Relaxed structures: MgHfAl2

In MgHfAl2, one Mg atom in 8 was replaced by Cu or Ag. All runs used one cell of 32 atoms, in which the atoms and the lattice relaxed.

MgHfAl2 (P4/mmm), relaxed in r2SCAN+SOC:
{"group": "P4/mmm", "cell": {"a": 4.196, "c": 4.07}, "sites": [["Al", "2e", 0, 0.5, 0.5], ["Hf", "1c", 0.5, 0.5, 0], ["Mg", "1a", 0, 0, 0]]}

MgHfAl2 (P4/mmm), relaxed in HSE06:
{"group": "P4/mmm", "cell": {"a": 4.207, "c": 4.077}, "sites": [["Al", "2e", 0, 0.5, 0.5], ["Hf", "1c", 0.5, 0.5, 0], ["Mg", "1a", 0, 0, 0]]}

Cu substituting for Mg in MgHfAl2 (P4/mmm), 1 in 8, relaxed in r2SCAN:
{"group": "I4/mmm", "cell": {"a": 8.347, "c": 16.212}, "sites": [["Al", "16n", 0, 0.2419, 0.1227], ["Al", "16n", 0, 0.2506, 0.3755], ["Cu", "2a", 0, 0, 0], ["Hf", "8f", 0.25, 0.25, 0.25], ["Hf", "8h", 0.2478, 0.2478, 0], ["Mg", "2b", 0, 0, 0.5], ["Mg", "4c", 0, 0.5, 0], ["Mg", "4d", 0, 0.5, 0.25], ["Mg", "4e", 0, 0, 0.2518]]}

Cu substituting for Mg in MgHfAl2 (P4/mmm), 1 in 8, relaxed in PBEsol:
{"group": "I4/mmm", "cell": {"a": 8.322, "c": 16.144}, "sites": [["Al", "16n", 0, 0.2419, 0.1226], ["Al", "16n", 0, 0.2509, 0.3755], ["Cu", "2a", 0, 0, 0], ["Hf", "8f", 0.25, 0.25, 0.25], ["Hf", "8h", 0.2477, 0.2477, 0], ["Mg", "2b", 0, 0, 0.5], ["Mg", "4c", 0, 0.5, 0], ["Mg", "4d", 0, 0.5, 0.25], ["Mg", "4e", 0, 0, 0.2519]]}

Cu substituting for Mg in MgHfAl2 (P4/mmm), 1 in 8, relaxed in r2SCAN+SOC:
{"group": "I4/mmm", "cell": {"a": 8.345, "c": 16.203}, "sites": [["Al", "16n", 0, 0.242, 0.1227], ["Al", "16n", 0, 0.2506, 0.3755], ["Cu", "2a", 0, 0, 0], ["Hf", "8f", 0.25, 0.25, 0.25], ["Hf", "8h", 0.2477, 0.2477, 0], ["Mg", "2b", 0, 0, 0.5], ["Mg", "4c", 0, 0.5, 0], ["Mg", "4d", 0, 0.5, 0.25], ["Mg", "4e", 0, 0, 0.2518]]}

Cu substituting for Mg in MgHfAl2 (P4/mmm), 1 in 8, relaxed in HSE06:
{"group": "I4/mmm", "cell": {"a": 8.37, "c": 16.246}, "sites": [["Al", "16n", 0, 0.2426, 0.1228], ["Al", "16n", 0, 0.2506, 0.3755], ["Cu", "2a", 0, 0, 0], ["Hf", "8f", 0.25, 0.25, 0.25], ["Hf", "8h", 0.2481, 0.2481, 0], ["Mg", "2b", 0, 0, 0.5], ["Mg", "4c", 0, 0.5, 0], ["Mg", "4d", 0, 0.5, 0.25], ["Mg", "4e", 0, 0, 0.2517]]}

Ag substituting for Mg in MgHfAl2 (P4/mmm), 1 in 8, relaxed in r2SCAN:
{"group": "I4/mmm", "cell": {"a": 8.385, "c": 16.236}, "sites": [["Ag", "2a", 0, 0, 0], ["Al", "16n", 0, 0.2462, 0.1235], ["Al", "16n", 0, 0.25, 0.3751], ["Hf", "8f", 0.25, 0.25, 0.25], ["Hf", "8h", 0.2484, 0.2484, 0.5], ["Mg", "2b", 0, 0, 0.5], ["Mg", "4c", 0, 0.5, 0], ["Mg", "4d", 0, 0.5, 0.25], ["Mg", "4e", 0, 0, 0.2506]]}

Ag substituting for Mg in MgHfAl2 (P4/mmm), 1 in 8, relaxed in PBEsol:
{"group": "I4/mmm", "cell": {"a": 8.358, "c": 16.168}, "sites": [["Ag", "2a", 0, 0, 0], ["Al", "16n", 0, 0.2458, 0.1233], ["Al", "16n", 0, 0.2501, 0.375], ["Hf", "8f", 0.25, 0.25, 0.25], ["Hf", "8h", 0.2484, 0.2484, 0.5], ["Mg", "2b", 0, 0, 0.5], ["Mg", "4c", 0, 0.5, 0], ["Mg", "4d", 0, 0.5, 0.25], ["Mg", "4e", 0, 0, 0.2506]]}

Ag substituting for Mg in MgHfAl2 (P4/mmm), 1 in 8, relaxed in r2SCAN+SOC:
{"group": "I4/mmm", "cell": {"a": 8.383, "c": 16.228}, "sites": [["Ag", "2a", 0, 0, 0], ["Al", "16n", 0, 0.2462, 0.1235], ["Al", "16n", 0, 0.25, 0.3751], ["Hf", "8f", 0.25, 0.25, 0.25], ["Hf", "8h", 0.2485, 0.2485, 0.5], ["Mg", "2b", 0, 0, 0.5], ["Mg", "4c", 0, 0.5, 0], ["Mg", "4d", 0, 0.5, 0.25], ["Mg", "4e", 0, 0, 0.2506]]}

Ag substituting for Mg in MgHfAl2 (P4/mmm), 1 in 8, relaxed in HSE06:
{"group": "I4/mmm", "cell": {"a": 8.405, "c": 16.268}, "sites": [["Ag", "2a", 0, 0, 0], ["Al", "16n", 0, 0.2464, 0.1236], ["Al", "16n", 0, 0.2499, 0.3751], ["Hf", "8f", 0.25, 0.25, 0.25], ["Hf", "8h", 0.2484, 0.2484, 0.5], ["Mg", "2b", 0, 0, 0.5], ["Mg", "4c", 0, 0.5, 0], ["Mg", "4d", 0, 0.5, 0.25], ["Mg", "4e", 0, 0, 0.2504]]}
